Relaxed structures: Sb4SeTe5

Films of Sb4SeTe5 with (010) faces were cut to different thicknesses. Each has the bulk's composition, and bare surfaces. Indices refer to the conventional cell of the ordered crystal (C2/m). On the hexagonal axes of the simpler crystal in which Se and Te aren't told apart, (010) is of the type {11-20}. The in-plane lattice was held at the bulk's, and all atoms relaxed.

Sb4SeTe5 (C2/m), relaxed in PBEsol (VASP):
{"group": "C2/m", "cell": {"a": 19.954, "b": 4.227, "c": 7.315, "beta": 96.96}, "sites": [["Sb", "4i", 0.0918, 0.5, 0.188], ["Sb", "4i", 0.096, 0, 0.705], ["Se", "2a", 0, 0, 0], ["Te", "2d", 0, 0.5, 0.5], ["Te", "4i", 0.1778, 0, 0.3899], ["Te", "4i", 0.1848, 0.5, 0.8947]]}

The (010) surface of Sb4SeTe5 (C2/m), 4.2 Å film, relaxed in PBEsol (VASP):
20
Lattice="7.3135 0.0001 0 -2.424 19.8058 0 0 0 15.1146" pbc="T T F"
Sb 0.777 1.761 5.622
Sb 4.112 18.044 5.622
Te 3.657 0 5.726
Te 5.782 3.491 5.697
Te -0.892 16.315 5.697
Se 0 0 7.391
Te 2.044 3.488 7.392
Te 2.846 16.318 7.392
Sb 1.626 7.933 7.542
Sb 3.263 11.873 7.542
Sb 4.475 1.97 7.573
Sb 0.414 17.836 7.573
Te 4.058 6.415 7.722
Se -1.212 9.903 7.724
Te 0.832 13.391 7.722
Te 0.32 6.412 9.417
Te 2.445 9.903 9.388
Te 4.57 13.394 9.417
Sb 5.324 8.142 9.493
Sb -0.435 11.664 9.493

The (010) surface of Sb4SeTe5 (C2/m), 6.3 Å film, relaxed in PBEsol (VASP):
30
Lattice="7.3135 0.0001 0 -2.424 19.8058 0 0 0 17.2292" pbc="T T F"
Te 3.657 0 6.48
Te 6.585 3.512 6.535
Te 3.803 6.482 6.458
Sb 1.382 8.032 6.502
Sb 3.507 11.774 6.502
Te 1.087 13.324 6.458
Te -1.696 16.294 6.535
Se -1.212 9.903 6.695
Sb 1.647 2.108 7.163
Sb 3.243 17.698 7.163
Se 0 0 8.615
Sb 5.163 2.002 8.615
Te 3.177 4.355 8.615
Te 0.276 6.419 8.615
Sb 5.128 8.216 8.615
Te 2.445 9.903 8.615
Sb -0.238 11.59 8.615
Te 4.613 13.387 8.615
Te 1.712 15.451 8.615
Sb -0.273 17.804 8.615
Sb 1.647 2.108 10.066
Sb 3.243 17.698 10.066
Se -1.212 9.903 10.534
Te 3.657 0 10.749
Te 6.585 3.512 10.694
Sb 1.382 8.032 10.727
Sb 3.507 11.774 10.727
Te -1.696 16.294 10.694
Te 3.803 6.482 10.772
Te 1.087 13.324 10.772

The (010) surface of Sb4SeTe5 (C2/m), 8.5 Å film, relaxed in PBEsol (VASP):
40
Lattice="7.3135 0.0001 0 -2.424 19.8058 0 0 0 19.3437" pbc="T T F"
Te 3.657 0 5.577
Sb 0.878 1.7 5.675
Sb 4.011 18.106 5.675
Te 6.07 3.71 5.764
Te -1.181 16.096 5.764
Te 2.211 3.567 7.255
Te 2.678 16.239 7.255
Sb 4.653 2.022 7.445
Te 3.982 6.537 7.385
Te 0.908 13.268 7.385
Sb 0.237 17.784 7.445
Se 0 0 7.546
Sb 1.563 8.094 7.465
Sb 3.326 11.712 7.465
Se -1.212 9.903 7.744
Te 0.292 6.342 9.225
Te 4.597 13.464 9.225
Sb 5.215 8.04 9.421
Sb -0.326 11.766 9.421
Te 2.445 9.903 9.498
Te 3.657 0 9.846
Sb 0.886 1.863 9.923
Sb 4.003 17.943 9.923
Te 5.809 3.561 10.119
Te -0.92 16.245 10.119
Se 0 0 11.6
Se -1.212 9.903 11.797
Sb 4.538 1.809 11.879
Sb 1.449 7.881 11.898
Sb 3.441 11.924 11.898
Sb 0.351 17.997 11.879
Te 2.12 3.366 11.959
Te 2.77 16.44 11.959
Te 3.89 6.336 12.089
Te 0.999 13.47 12.089
Te 0.031 6.193 13.58
Te 4.858 13.613 13.58
Sb 5.223 8.203 13.668
Sb -0.334 11.603 13.668
Te 2.445 9.903 13.767
